PdAs2 (I4/mmm)

The starting structure is that of Bi2Pd (I4/mmm), with Bi replaced by As.

Method
We optimised the atoms and lattice with plane-wave PBE+D3(BJ) in VASP, keeping the symmetry.

Computing times, on virtual CPUs of a shared server
Method | k-points | One run
PBE+D3(BJ) (VASP) | 13×13×13 | 34 s on 1 CPU
One run is the wall time to compute the 3-atom cell from scratch, at fixed geometry with those k-points, plus any analysis of its bands, orbitals and charges, which differs between methods.

The density of states is a broadened average over interpolated bands, and can be 20% or more from the value at the Fermi level itself. PBE+D3(BJ): This metal's shear constants change too much with the k-mesh or smearing to give. The Fermi velocity is from interpolated bands, which at times puts it 10 to 20% too low. The k-mesh alone can make changes of about 3% in the density of states, so its trend here is hardly resolved.

Structure
The crystal is tetragonal (I4/mmm). Its primitive cell in POSCAR format:
PdAs2
1.0
0 -2.9887 0
-2.9887 0 0
1.4943 -1.4943 -5.7043
As Pd
2 1
Direct
0.648 0.352 0.7041
0.352 0.648 0.2959
0 0 0

Properties
Formation energy (eV/atom): PBE+D3(BJ) gives −0.077
Volume per atom (Å³): PBE+D3(BJ) gives 16.98
Density of states at E_F (states/eV per atom): PBE+D3(BJ) gives 0.41
Highest phonon at Γ (cm⁻¹): PBE+D3(BJ) gives 169
Mean Fermi velocity (10⁵ m/s): PBE+D3(BJ) gives 7.9

It has no band gap in PBE+D3(BJ), and the states at the Fermi level are mainly As p and Pd d. r2SCAN+rVV10 in the program VASP has no result, as it relaxes the parent to another structure.

Experiment
A sample of this composition has been made, with a cell that fits Pa-3 (Saini et al., 1964).

Stability
At 0 K, PBE+D3(BJ) finds it unstable against strain, though local-orbital vdW-DF-cx in the program SIESTA finds no imaginary vibration at the zone centre.